Relaxed structures: In2S3

In In2S3, one In atom in 16 was replaced by Ti or Fe. All runs used one cell of 40 atoms, in which the atoms and the lattice relaxed.

Ti substituting for In in In2S3 (R-3c), 1 in 16, spin-polarized, relaxed in r2SCAN (doubtful: the run may have ended in a false, metastable or unconverged electronic or spin state):
{"group": "R3", "cell": {"a": 13.168, "c": 17.673}, "sites": [["In", "3a", 0, 0, 0.1451], ["In", "3a", 0, 0, 0.6459], ["In", "3a", 0, 0, 0.8552], ["In", "9b", 0.0005, 0.5001, 0.3539], ["In", "9b", 0.0013, 0.5009, 0.8546], ["In", "9b", 0.0039, 0.5011, 0.1441], ["In", "9b", 0.1667, 0.832, 0.9793], ["S", "9b", 0.0005, 0.3499, 0.2496], ["S", "9b", 0.0009, 0.8542, 0.253], ["S", "9b", 0.0014, 0.65, 0.7511], ["S", "9b", 0.0159, 0.8325, 0.5838], ["S", "9b", 0.0173, 0.1847, 0.0835], ["S", "9b", 0.151, 0.0009, 0.7502], ["S", "9b", 0.1657, 0.6836, 0.583], ["S", "9b", 0.1726, 0.0162, 0.4151], ["Ti", "3a", 0, 0, 0.3501]]}

Ti substituting for In in In2S3 (R-3c), 1 in 16, spin-polarized, relaxed in PBEsol:
{"group": "R3", "cell": {"a": 13.106, "c": 17.556}, "sites": [["In", "3a", 0, 0, 0.1439], ["In", "3a", 0, 0, 0.6449], ["In", "3a", 0, 0, 0.856], ["In", "9b", 0.0007, 0.5002, 0.3547], ["In", "9b", 0.0027, 0.502, 0.8559], ["In", "9b", 0.0049, 0.5014, 0.1432], ["In", "9b", 0.1665, 0.832, 0.9785], ["S", "9b", 0.0006, 0.8567, 0.2541], ["S", "9b", 0.0006, 0.3509, 0.2493], ["S", "9b", 0.0017, 0.649, 0.7513], ["S", "9b", 0.0168, 0.8323, 0.5837], ["S", "9b", 0.0184, 0.1859, 0.0832], ["S", "9b", 0.1502, 0.0015, 0.75], ["S", "9b", 0.1656, 0.685, 0.5826], ["S", "9b", 0.1714, 0.0175, 0.4149], ["Ti", "3a", 0, 0, 0.3515]]}

Fe substituting for In in In2S3 (R-3c), 1 in 16, spin-polarized, relaxed in r2SCAN:
{"group": "R3", "cell": {"a": 13.146, "c": 17.668}, "sites": [["Fe", "3a", 0, 0, 0.3545], ["In", "3a", 0, 0, 0.1467], ["In", "3a", 0, 0, 0.6459], ["In", "3a", 0, 0, 0.8555], ["In", "9b", 0.002, 0.5021, 0.8547], ["In", "9b", 0.0043, 0.501, 0.144], ["In", "9b", 0.1663, 0.3334, 0.6871], ["In", "9b", 0.1674, 0.8312, 0.9789], ["S", "9b", 0.0007, 0.3499, 0.2492], ["S", "9b", 0.001, 0.6502, 0.7508], ["S", "9b", 0.0023, 0.8558, 0.2536], ["S", "9b", 0.0162, 0.8329, 0.5836], ["S", "9b", 0.0178, 0.1849, 0.083], ["S", "9b", 0.1511, 0.0009, 0.7501], ["S", "9b", 0.1651, 0.6831, 0.5828], ["S", "9b", 0.1721, 0.0165, 0.4147]]}

Fe substituting for In in In2S3 (R-3c), 1 in 16, spin-polarized, relaxed in PBEsol:
{"group": "R3", "cell": {"a": 13.082, "c": 17.529}, "sites": [["Fe", "3a", 0, 0, 0.3581], ["In", "3a", 0, 0, 0.1462], ["In", "3a", 0, 0, 0.6448], ["In", "3a", 0, 0, 0.8565], ["In", "9b", 0.0033, 0.5033, 0.8558], ["In", "9b", 0.0053, 0.5009, 0.1428], ["In", "9b", 0.1661, 0.3335, 0.6879], ["In", "9b", 0.1672, 0.8304, 0.9776], ["S", "9b", 0.0008, 0.649, 0.7505], ["S", "9b", 0.0009, 0.3507, 0.2491], ["S", "9b", 0.0032, 0.8587, 0.2549], ["S", "9b", 0.0172, 0.8328, 0.5834], ["S", "9b", 0.0194, 0.186, 0.0825], ["S", "9b", 0.1502, 0.0011, 0.75], ["S", "9b", 0.1648, 0.6846, 0.5822], ["S", "9b", 0.1709, 0.0181, 0.4148]]}

Fe substituting for In in In2S3 (R-3c), 1 in 16, spin-polarized, relaxed in HSE06:
{"group": "R3", "cell": {"a": 13.12, "c": 17.605}, "sites": [["Fe", "3a", 0, 0, 0.3521], ["In", "3a", 0, 0, 0.1451], ["In", "3a", 0, 0, 0.6453], ["In", "3a", 0, 0, 0.8566], ["In", "9b", 0.0002, 0.5, 0.3546], ["In", "9b", 0.0012, 0.5011, 0.8555], ["In", "9b", 0.0044, 0.5011, 0.143], ["In", "9b", 0.1677, 0.8317, 0.9786], ["S", "9b", 0.0005, 0.3508, 0.2492], ["S", "9b", 0.0012, 0.6495, 0.7511], ["S", "9b", 0.0019, 0.8559, 0.2533], ["S", "9b", 0.0168, 0.8328, 0.5837], ["S", "9b", 0.018, 0.1854, 0.0834], ["S", "9b", 0.1505, 0.0009, 0.7503], ["S", "9b", 0.1649, 0.6834, 0.583], ["S", "9b", 0.1734, 0.017, 0.4146]]}

Fe substituting for In in In2S3 (R-3c), 1 in 16, spin-polarized, relaxed in HISS:
{"group": "R3", "cell": {"a": 13.04, "c": 17.492}, "sites": [["Fe", "3a", 0, 0, 0.3513], ["In", "3a", 0, 0, 0.1444], ["In", "3a", 0, 0, 0.6448], ["In", "3a", 0, 0, 0.8571], ["In", "9b", 0.0002, 0.5001, 0.3551], ["In", "9b", 0.0008, 0.5007, 0.8559], ["In", "9b", 0.0042, 0.5011, 0.1426], ["In", "9b", 0.1679, 0.8321, 0.9783], ["S", "9b", 0.0005, 0.3507, 0.2492], ["S", "9b", 0.0012, 0.6497, 0.7512], ["S", "9b", 0.0017, 0.8551, 0.253], ["S", "9b", 0.0167, 0.8328, 0.5837], ["S", "9b", 0.0176, 0.185, 0.0836], ["S", "9b", 0.1507, 0.0009, 0.7503], ["S", "9b", 0.1649, 0.683, 0.5833], ["S", "9b", 0.1741, 0.0168, 0.4147]]}
